CsYTl2I6 (R3)

CsYTl2I6 was derived from CsYTl2Cl6 (R3) by replacing Cl by I.

The geometry is from r2SCAN (our DFT code, 500 eV cutoff) under symmetry constraints. Single-point runs followed with G0W0@PBE (VASP). Values from PBEsol (our DFT code) follow a separate relaxation.

Computing times, on virtual CPUs of a shared AMD EPYC server
Method | k-points | One run
r2SCAN (our DFT code) | 4×4×4 | 81 s on 1 CPU
PBEsol (our DFT code) | 4×4×4 | 61 s on 1 CPU
r2SCAN+SOC (our DFT code) | 4×4×4 | 67 s on 4 CPUs
r2SCAN0 (our DFT code) | 2×2×2 | 63 s on 2 CPUs
HSE06 (VASP) | 2×2×2 | not given
G0W0@PBE (VASP) | 2×2×2 | not given
One run is the wall time to compute the 10-atom cell from scratch, at fixed geometry with those k-points, plus any analysis of its bands, orbitals and charges, which differs between methods. Semilocal runs correct the energies, forces and stresses of r2SCAN0 (our DFT code) and HSE06 (VASP) for a coarse k-mesh, and a single run's time leaves them out.

The G0W0@PBE gap is rough, as its basis and k-mesh aren't fully converged. Spin-orbit coupling is left out of the properties listed below, though the crystal holds I and Tl. The formation energy's elemental references include the I2 molecule.

{"space_group": "R3 (No. 146, hexagonal axes)", "abc_angstrom": [8.722, 8.722, 23.039], "angles": [90, 90, 120], "sites": [["I", "9b", 0.0495, 0.372, 0.1119], ["I", "9b", 0.2961, 0.3736, 0.2675], ["Y", "3a", 0, 0, 0.5186], ["Cs", "3a", 0, 0, 0.0034], ["Tl", "3a", 0, 0, 0.1934], ["Tl", "3a", 0, 0, 0.7126]]}

Cs has 6 I at 3.77 to 3.95 Å; Y has 6 I at 3.04 to 3.07 Å; Tl has 6 I at 3.43 to 3.58 Å.

Band gap (eV): r2SCAN gives 3.35, G0W0@PBE gives 4.74, PBEsol gives 2.76
Formation energy (eV/atom): r2SCAN gives −1.452, PBEsol gives −1.288
Volume per atom (Å³): r2SCAN gives 50.59, PBEsol gives 47.55
Bulk modulus (GPa): PBEsol gives 11
Harmonic-mean hole mass (m_e): r2SCAN gives 0.94, PBEsol gives 0.78

In r2SCAN the valence edge is mainly I p and Tl s; the conduction edge is mainly Y d.

At 0 K, r2SCAN finds a vibration that is very soft or unstable.